Computed properties of Ag7Ni2 (Fmmm)

Ag7Ni2 was derived from Ag7Cu2 (I4/mmm) by replacing Cu by Ni, then relaxing it anew from a structure of space group Fmmm.

The geometry is from r2SCAN (VASP, 450 eV cutoff) under symmetry constraints. Values from PBEsol (VASP), the machine-learned potential PET-OMat-S and SOGGA11 (VASP) follow a separate relaxation.

Computing times, on virtual CPUs of a shared Intel Xeon server
Method | k-points | One run
r2SCAN (VASP) | 9×9×9 | 3.1 min on 12 CPUs
PBEsol (VASP) | 9×9×9 | 1.8 min on 4 CPUs
SOGGA11 (VASP) | 9×9×9 | 1.9 min on 4 CPUs
PET-OMat-S | n/a | under 1 s on 1 CPU
One run is the wall time to compute the 9-atom cell from scratch, at fixed geometry with those k-points, plus any analysis of its bands, orbitals and charges, which differs between methods.

The properties listed below are for a state with no moment on Ni. SOGGA11 is a GGA of the Minnesota family, which keeps the gradient expansion to second order and was otherwise fitted to molecules. The density of states is a broadened average over interpolated bands, and can be 20% or more from the value at the Fermi level itself.

Method | Formation energy (eV/atom) | Volume per atom (Å³) | Bulk modulus (GPa) | Density of states at E_F (states/eV per atom)
r2SCAN | 0.166 | 15.74 | n/a | 0.49
PBEsol | 0.136 | 15.21 | n/a | 0.51
PET-OMat-S | 0.133 | 16.17 | 101 | n/a
SOGGA11 | 0.112 | 16.84 | n/a | 0.65

It has no band gap in r2SCAN, and the states at the Fermi level are mainly Ni d.

At 0 K, PET-OMat-S finds no imaginary vibration in a supercell of 72 atoms. In r2SCAN another structure, of space group I4/mmm, lies 90 meV/atom lower.

Orthorhombic, Fmmm (No. 69), with a = 3.978 Å, b = 11.819 Å, c = 12.053 Å
Ni 8i (0, 0, 0.3239)
Ag 4a (0, 0, 0), 8h (0, 0.3377, 0), 16m (0, 0.1589, 0.1690)